Monoclinic Ti2HfO5 from first principles

The starting structure is that of Ti3O5 (C2/m), with 1/3 of the Ti replaced by Hf in one ordered arrangement.

The DFT code relaxed the cell in PBEsol, with the DFT code's soft PAW datasets, plane waves to 420 eV, Gaussian smearing of 0.1 eV. A copy was also relaxed with the machine-learned potential MACE-MPA-0.

Computing times, on virtual CPUs of a shared Intel Xeon (Granite Rapids) server
Method | k-points | One run
PBEsol | 9×9×4 | 4.6 min on 2 CPUs
r2SCAN | 9×9×4 | 1.8 min on 4 CPUs
MACE-MPA-0 | n/a | under 1 s on 1 CPU
One run is the wall time to compute the 16-atom cell from scratch, at fixed geometry with those k-points, plus any analysis of its bands, orbitals and charges, which differs between methods.

The density of states is a broadened average over interpolated bands, and can be 20% or more from the value at the Fermi level itself.

The crystal is monoclinic (Cm). Its primitive cell in extended XYZ format, in Å:
16
Lattice="-1.9764 4.9042 0 1.9764 4.9042 0 0 -0.3563 -9.547" pbc="T T T"
O 0 3.69 -6.27
O 0 5.768 -3.233
O 0 2.841 -9.002
O 0 6.533 -0.475
O 0 0.854 -5.486
O 0 8.365 -4.194
O 0 7.159 -7.225
O 0 2.439 -2.386
O 0 9.443 -1.487
O 0 0.18 -8.111
Ti 0 8.75 -5.995
Ti 0 1.42 -0.544
Ti 0 7.569 -2.329
Ti 0 1.882 -7.051
Hf 0 0.497 -3.448
Hf 0 8.226 -9.14

Property | Method and value
Formation energy (eV/atom) | PBEsol gives −3.092, MACE-MPA-0 gives −3.192
Volume per atom (Å³) | PBEsol gives 11.57, MACE-MPA-0 gives 12.19
Bulk modulus (GPa) | MACE-MPA-0 gives 105
Density of states within 0.4 eV of E_F (states/eV per atom) | PBEsol gives 0.34

It has no band gap in PBEsol, and the states at the Fermi level are mainly Ti d. The tight-binding model GFN1-xTB disagrees on the density of states within 0.4 eV of E_F, giving 0.92 states/eV per atom.

At 0 K, MACE-MPA-0 finds no imaginary vibration in a supercell of 64 atoms.